Relaxed structures: HfTi4N5

In HfTi4N5, every Ti atom was replaced by V or Zr. Each began in the structure of HfTi4N5, and the atoms and the lattice relaxed within its symmetry.

HfTi4N5 (Immm), relaxed in PBE (SIESTA):
{"group": "Immm", "cell": {"a": 3.061, "b": 4.333, "c": 15.311}, "sites": [["Hf", "2c", 0, 0, 0.5], ["N", "2b", 0, 0.5, 0.5], ["N", "4j", 0, 0.5, 0.1042], ["N", "4j", 0, 0.5, 0.2995], ["Ti", "4i", 0, 0, 0.1047], ["Ti", "4i", 0, 0, 0.2975]]}

HfV4N5 (Immm), unstable to distortion according to a learned potential, relaxed in r2SCAN (VASP):
{"group": "Immm", "cell": {"a": 2.99, "b": 4.189, "c": 14.984}, "sites": [["Hf", "2c", 0, 0, 0.5], ["N", "2b", 0, 0.5, 0.5], ["N", "4j", 0, 0.5, 0.1044], ["N", "4j", 0, 0.5, 0.2955], ["V", "4i", 0, 0, 0.1136], ["V", "4i", 0, 0, 0.3023]]}

HfV4N5 (Immm), unstable to distortion according to a learned potential, relaxed in PBE (SIESTA):
{"group": "Immm", "cell": {"a": 3.006, "b": 4.221, "c": 15.073}, "sites": [["Hf", "2c", 0, 0, 0.5], ["N", "2b", 0, 0.5, 0.5], ["N", "4j", 0, 0.5, 0.1056], ["N", "4j", 0, 0.5, 0.2959], ["V", "4i", 0, 0, 0.1135], ["V", "4i", 0, 0, 0.3016]]}

HfZr4N5 (Immm), relaxed in PBEsol (Quantum ESPRESSO):
{"group": "Immm", "cell": {"a": 3.207, "b": 4.539, "c": 16.08}, "sites": [["Hf", "2c", 0, 0, 0.5], ["N", "2b", 0, 0.5, 0.5], ["N", "4j", 0, 0.5, 0.0974], ["N", "4j", 0, 0.5, 0.2998], ["Zr", "4i", 0, 0, 0.1005], ["Zr", "4i", 0, 0, 0.3001]]}

HfZr4N5 (Immm), relaxed in PBE (SIESTA):
{"group": "Immm", "cell": {"a": 3.246, "b": 4.595, "c": 16.278}, "sites": [["Hf", "2c", 0, 0, 0.5], ["N", "2b", 0, 0.5, 0.5], ["N", "4j", 0, 0.5, 0.0973], ["N", "4j", 0, 0.5, 0.2998], ["Zr", "4i", 0, 0, 0.1006], ["Zr", "4i", 0, 0, 0.3]]}

HfV4N5 (Immm), held on the lattice of HfTi4N5, relaxed in PBEsol (Quantum ESPRESSO):
{"group": "Immm", "cell": {"a": 3.021, "b": 4.279, "c": 15.117}, "sites": [["Hf", "2c", 0, 0, 0.5], ["N", "2b", 0, 0.5, 0.5], ["N", "4j", 0, 0.5, 0.1059], ["N", "4j", 0, 0.5, 0.2965], ["V", "4i", 0, 0, 0.1146], ["V", "4i", 0, 0, 0.301]]}

HfV4N5 (Immm), held on the lattice of HfTi4N5, relaxed in r2SCAN (VASP):
{"group": "Immm", "cell": {"a": 3.046, "b": 4.308, "c": 15.227}, "sites": [["Hf", "2c", 0, 0, 0.5], ["N", "2b", 0, 0.5, 0.5], ["N", "4j", 0, 0.5, 0.104], ["N", "4j", 0, 0.5, 0.2961], ["V", "4i", 0, 0, 0.1153], ["V", "4i", 0, 0, 0.3022]]}

HfV4N5 (Immm), held on the lattice of HfTi4N5, relaxed in PBE (SIESTA):
{"group": "Immm", "cell": {"a": 3.061, "b": 4.333, "c": 15.311}, "sites": [["Hf", "2c", 0, 0, 0.5], ["N", "2b", 0, 0.5, 0.5], ["N", "4j", 0, 0.5, 0.1053], ["N", "4j", 0, 0.5, 0.2964], ["V", "4i", 0, 0, 0.1151], ["V", "4i", 0, 0, 0.3015]]}
